NaLi5CdCl8 (Immm)

NaLi5CdCl8 was modelled from Na6CdCl8 (Fm-3m) by replacing 83.3% of the Na by Li in an ordered pattern.

Method
Structure relaxed by PBE in the program GPAW. Relaxed separately: the machine-learned potential SevenNet-0+D3(BJ).

Computing times, on virtual CPUs of a shared server
Method | k-points | One run
PBE (GPAW) | 4×4×4 | 4.3 min on 2 CPUs
SevenNet-0+D3(BJ) | n/a | under 1 s on 1 CPU
One run is the wall time to compute the 15-atom cell from scratch, at fixed geometry with those k-points, plus any analysis of its bands, orbitals and charges, which differs between methods.

Structure
The crystal is orthorhombic (Immm). Its primitive cell in extended XYZ format, in Å:
15
Lattice="0.0404 5.3065 5.3076 5.3065 0.0404 5.3076 5.3468 5.3468 0" pbc="T T T"
Li 2.673 2.673 5.308
Li 2.653 0.02 2.654
Li 0.02 2.653 2.654
Li 5.327 2.694 2.654
Li 2.694 5.327 2.654
Na 2.673 2.673 0
Cl 5.452 8.026 5.308
Cl 2.673 2.673 2.728
Cl 8.02 8.02 7.888
Cl 5.241 2.668 5.308
Cl 8.026 5.452 5.308
Cl 2.668 5.241 5.308
Cl 5.347 5.347 7.978
Cl 5.347 5.347 2.637
Cd 0 0 0

Na has 6 Cl at 2.73 to 2.74 Å; Li has 6 Cl at 2.57 to 2.66 Å; Cd has 6 Cl at 2.63 to 2.64 Å.

Properties
Property | PBE | SevenNet-0+D3(BJ)
Band gap (eV) | 4.16 | n/a
Formation energy (eV/atom) | −1.694 | −1.841
Volume per atom (Å³) | 19.93 | 18.53
Bulk modulus (GPa) | 26 | 35
Harmonic-mean electron mass (m_e) | 0.497 | n/a
Shear modulus (GPa) | 14 | 19

In PBE the gap is direct; the valence edge is mainly Cl p; the conduction edge is mainly Cd s and Cl p.

Stability
At 0 K, PBE finds no imaginary vibration at the zone centre. Its PBE energy of mixing from Na6CdCl8 and Li6CdCl8 in the Fm-3m structure is +8 meV/atom.